Relaxed structures: TiRuO4

In TiRuO4, one Ti atom in 4 was replaced by Cr, In or Ta. All runs used one cell of 24 atoms, in which the atoms and the lattice relaxed.

In substituting for Ti in TiRuO4 (Cmmm), 1 in 4, spin-polarized, relaxed in PBE (doubtful):
{"group": "Immm", "cell": {"a": 6.567, "b": 6.673, "c": 12.19}, "sites": [["In", "2a", 0, 0, 0], ["O", "4g", 0, 0.3248, 0], ["O", "4h", 0, 0.3151, 0.5], ["O", "8l", 0, 0.3007, 0.2491], ["O", "8m", 0.1931, 0, 0.3778], ["O", "8m", 0.2032, 0, 0.1386], ["Ru", "4j", 0, 0.5, 0.1285], ["Ru", "4j", 0, 0.5, 0.3698], ["Ti", "2c", 0, 0, 0.5], ["Ti", "4i", 0, 0, 0.2531]]}

Ta substituting for Ti in TiRuO4 (Cmmm), 1 in 4, spin-polarized, relaxed in PBE:
{"group": "Immm", "cell": {"a": 6.598, "b": 6.651, "c": 11.985}, "sites": [["O", "4g", 0, 0.3065, 0], ["O", "4h", 0, 0.3081, 0.5], ["O", "8l", 0, 0.2958, 0.2499], ["O", "8m", 0.194, 0, 0.3755], ["O", "8m", 0.1945, 0, 0.1258], ["Ru", "4j", 0, 0.5, 0.1298], ["Ru", "4j", 0, 0.5, 0.3712], ["Ta", "2a", 0, 0, 0], ["Ti", "2c", 0, 0, 0.5], ["Ti", "4i", 0, 0, 0.2562]]}
